Relaxed structures: LuCuP2

In LuCuP2, every Cu atom was replaced by Ni, Ag or Au. Each began in the structure of LuCuP2, and the atoms and the lattice relaxed within its symmetry.

LuCuP2 (P4/nmm), relaxed in HISS:
{"group": "P4/nmm", "origin": 2, "cell": {"a": 3.65, "c": 9.637}, "sites": [["Cu", "2a", 0.25, 0.75, 0], ["Lu", "2c", 0.25, 0.25, 0.7297], ["P", "2b", 0.25, 0.75, 0.5], ["P", "2c", 0.25, 0.25, 0.1618]]}

LuNiP2 (P4/nmm), relaxed in PBEsol:
{"group": "P4/nmm", "origin": 2, "cell": {"a": 3.65, "c": 9.048}, "sites": [["Lu", "2c", 0.25, 0.25, 0.7327], ["Ni", "2a", 0.25, 0.75, 0], ["P", "2b", 0.25, 0.75, 0.5], ["P", "2c", 0.25, 0.25, 0.1435]]}

LuNiP2 (P4/nmm), relaxed in HSE06:
{"group": "P4/nmm", "origin": 2, "cell": {"a": 3.695, "c": 9.121}, "sites": [["Lu", "2c", 0.25, 0.25, 0.7329], ["Ni", "2a", 0.25, 0.75, 0], ["P", "2b", 0.25, 0.75, 0.5], ["P", "2c", 0.25, 0.25, 0.1371]]}

LuNiP2 (P4/nmm), relaxed in HISS:
{"group": "P4/nmm", "origin": 2, "cell": {"a": 3.684, "c": 9.083}, "sites": [["Lu", "2c", 0.25, 0.25, 0.7336], ["Ni", "2a", 0.25, 0.75, 0], ["P", "2b", 0.25, 0.75, 0.5], ["P", "2c", 0.25, 0.25, 0.1358]]}

LuAgP2 (P4/nmm), unstable to distortion according to a learned potential, relaxed in PBEsol:
{"group": "P4/nmm", "origin": 2, "cell": {"a": 3.746, "c": 9.829}, "sites": [["Ag", "2a", 0.25, 0.75, 0], ["Lu", "2c", 0.25, 0.25, 0.7187], ["P", "2b", 0.25, 0.75, 0.5], ["P", "2c", 0.25, 0.25, 0.1914]]}

LuAgP2 (P4/nmm), unstable to distortion according to a learned potential, relaxed in HSE06:
{"group": "P4/nmm", "origin": 2, "cell": {"a": 3.76, "c": 10.204}, "sites": [["Ag", "2a", 0.25, 0.75, 0], ["Lu", "2c", 0.25, 0.25, 0.7181], ["P", "2b", 0.25, 0.75, 0.5], ["P", "2c", 0.25, 0.25, 0.1894]]}

LuAgP2 (P4/nmm), unstable to distortion according to a learned potential, relaxed in HISS:
{"group": "P4/nmm", "origin": 2, "cell": {"a": 3.747, "c": 10.232}, "sites": [["Ag", "2a", 0.25, 0.75, 0], ["Lu", "2c", 0.25, 0.25, 0.7181], ["P", "2b", 0.25, 0.75, 0.5], ["P", "2c", 0.25, 0.25, 0.1895]]}

LuAuP2 (P4/nmm), unstable to distortion according to a learned potential, relaxed in PBEsol:
{"group": "P4/nmm", "origin": 2, "cell": {"a": 3.797, "c": 9.634}, "sites": [["Au", "2a", 0.25, 0.75, 0], ["Lu", "2c", 0.25, 0.25, 0.7213], ["P", "2b", 0.25, 0.75, 0.5], ["P", "2c", 0.25, 0.25, 0.1987]]}

LuAuP2 (P4/nmm), unstable to distortion according to a learned potential, relaxed in HSE06:
{"group": "P4/nmm", "origin": 2, "cell": {"a": 3.798, "c": 10.023}, "sites": [["Au", "2a", 0.25, 0.75, 0], ["Lu", "2c", 0.25, 0.25, 0.7211], ["P", "2b", 0.25, 0.75, 0.5], ["P", "2c", 0.25, 0.25, 0.1934]]}

LuAuP2 (P4/nmm), unstable to distortion according to a learned potential, relaxed in HISS:
{"group": "P4/nmm", "origin": 2, "cell": {"a": 3.783, "c": 10.045}, "sites": [["Au", "2a", 0.25, 0.75, 0], ["Lu", "2c", 0.25, 0.25, 0.721], ["P", "2b", 0.25, 0.75, 0.5], ["P", "2c", 0.25, 0.25, 0.1928]]}

LuAgP2 (P4/nmm), held on the lattice of LuCuP2, relaxed in r2SCAN:
{"group": "P4/nmm", "origin": 2, "cell": {"a": 3.659, "c": 9.562}, "sites": [["Ag", "2a", 0.25, 0.75, 0], ["Lu", "2c", 0.25, 0.25, 0.7187], ["P", "2b", 0.25, 0.75, 0.5], ["P", "2c", 0.25, 0.25, 0.1944]]}

LuAgP2 (P4/nmm), held on the lattice of LuCuP2, relaxed in PBEsol:
{"group": "P4/nmm", "origin": 2, "cell": {"a": 3.63, "c": 9.398}, "sites": [["Ag", "2a", 0.25, 0.75, 0], ["Lu", "2c", 0.25, 0.25, 0.7194], ["P", "2b", 0.25, 0.75, 0.5], ["P", "2c", 0.25, 0.25, 0.197]]}

LuAgP2 (P4/nmm), held on the lattice of LuCuP2, relaxed in HSE06:
{"group": "P4/nmm", "origin": 2, "cell": {"a": 3.661, "c": 9.65}, "sites": [["Ag", "2a", 0.25, 0.75, 0], ["Lu", "2c", 0.25, 0.25, 0.7196], ["P", "2b", 0.25, 0.75, 0.5], ["P", "2c", 0.25, 0.25, 0.1931]]}

LuAgP2 (P4/nmm), held on the lattice of LuCuP2, relaxed in HISS:
{"group": "P4/nmm", "origin": 2, "cell": {"a": 3.649, "c": 9.639}, "sites": [["Ag", "2a", 0.25, 0.75, 0], ["Lu", "2c", 0.25, 0.25, 0.7196], ["P", "2b", 0.25, 0.75, 0.5], ["P", "2c", 0.25, 0.25, 0.1929]]}
